Computed properties of Ba5Mg (P4/mmm)

The starting structure is a calculated one from the Alexandria database (agm003203483).

How was it computed?
Structure relaxed by r2SCAN in our DFT code. Also run on that structure: the hybrid HSE06 (our DFT code). Relaxed separately: PBEsol (our DFT code) and the machine-learned potential PET-MAD-S 1.6.

Computing times, on virtual CPUs of a shared AMD EPYC server
Method | k-points | One run
r2SCAN (our DFT code) | 9×9×3 | 43 s on 1 CPU
r2SCAN (VASP) | 9×9×3 | not given
PBEsol (our DFT code) | 9×9×3 | 29 s on 1 CPU
r2SCAN+D3(BJ) (our DFT code) | 9×9×3 | 29 s on 1 CPU
HSE06 (our DFT code) | 9×9×3 | 57 s on 8 CPUs
HISS (our DFT code) | 9×9×3 | 52 s on 8 CPUs
PET-MAD-S 1.6 | n/a | under 1 s on 1 CPU
One run is the wall time to compute the 6-atom cell from scratch, at fixed geometry with those k-points, plus any analysis of its bands, orbitals and charges, which differs between methods.

HSE06 tends to make a metal's bands too wide and its moments too large, so a GGA is often nearer to measurement. The density of states is a broadened average over interpolated bands, and can be 20% or more from the value at the Fermi level itself.

Where are the atoms?
data_Ba5Mg
_symmetry_space_group_name_H-M 'P4/mmm'
_symmetry_Int_Tables_number 123
_cell_length_a 4.437
_cell_length_b 4.437
_cell_length_c 17.969
_cell_angle_alpha 90
_cell_angle_beta 90
_cell_angle_gamma 90
loop_
_atom_site_label
_atom_site_fract_x
_atom_site_fract_y
_atom_site_fract_z
Mg1 0.5 0.5 0.5
Ba1 0 0 0
Ba2 0 0 0.3838
Ba3 0.5 0.5 0.191

What is known of its stability?
At 0 K, PBEsol finds no imaginary vibration at the zone centre.

What does the calculation predict?
Property | r2SCAN | HSE06 | PBEsol | PET-MAD-S 1.6
Formation energy (eV/atom) | 0.006 | n/a | −0.004 | −0.002
Volume per atom (Å³) | 58.95 | n/a | 52.15 | 57.38
Bulk modulus (GPa) | n/a | n/a | 9 | 8
Density of states at E_F (states/eV per atom) | 1.59 | 1.28 | 1.68 | n/a
Shear modulus (GPa) | n/a | n/a | 6 | 7
Debye temperature from elasticity (K) | n/a | n/a | 114 | 118
Highest phonon at Γ (cm⁻¹) | n/a | n/a | 160 | 148

It has no band gap in r2SCAN, and the states at the Fermi level are mainly Ba d. It has none in HSE06 or HISS either.